Cubic TaNb3Co12 from first principles

TaNb3Co12 was modelled from TaCo3 (Pm-3m) by replacing 75% of the Ta by Nb in an ordered pattern.

The geometry is from r2SCAN (VASP, 450 eV cutoff) under symmetry constraints. Single-point runs followed with MS1 (VASP). Values from PBEsol (VASP) and the machine-learned potential MACE-MPA-0 follow a separate relaxation.

Computing times, on virtual CPUs of a shared Intel Xeon server
Method | k-points | One run
r2SCAN (VASP) | 6×6×6 | not given
r2SCAN (GPAW) | 6×6×6 | 3 min on 8 CPUs
PBEsol (VASP) | 6×6×6 | not given
MS1 (VASP) | 6×6×6 | not given
MACE-MPA-0 | n/a | under 1 s on 1 CPU
One run is the wall time to compute the 16-atom cell from scratch, at fixed geometry with those k-points, plus any analysis of its bands, orbitals and charges, which differs between methods.

The properties listed below are for a state with no moment on Co. MS1 is a meta-GGA “made simple”, with one fitted parameter. The density of states is a broadened average over interpolated bands, and can be 20% or more from the value at the Fermi level itself. The k-mesh alone can make changes of about 3% in the density of states, so its trend here is hardly resolved.

data_TaNb3Co12
_symmetry_space_group_name_H-M 'Im-3m'
_symmetry_Int_Tables_number 229
_cell_length_a 7.202
_cell_length_b 7.202
_cell_length_c 7.202
_cell_angle_alpha 90
_cell_angle_beta 90
_cell_angle_gamma 90
loop_
_atom_site_label
_atom_site_fract_x
_atom_site_fract_y
_atom_site_fract_z
Co1 0 0.2501 0.2501
Nb1 0 0 0.5
Ta1 0 0 0

At 0 K, MACE-MPA-0 finds no imaginary vibration at the zone centre.

Method | Formation energy (eV/atom) | Volume per atom (Å³) | Bulk modulus (GPa) | Density of states within 0.4 eV of E_F (states/eV per atom)
r2SCAN | −0.026 | 11.67 | n/a | 0.85
PBEsol | −0.229 | 11.51 | n/a | 1.09
MACE-MPA-0 | −0.174 | 12.17 | 237 | n/a
MS1 | n/a | n/a | n/a | 0.63

It has no band gap in r2SCAN, and the states at the Fermi level are mainly Co d.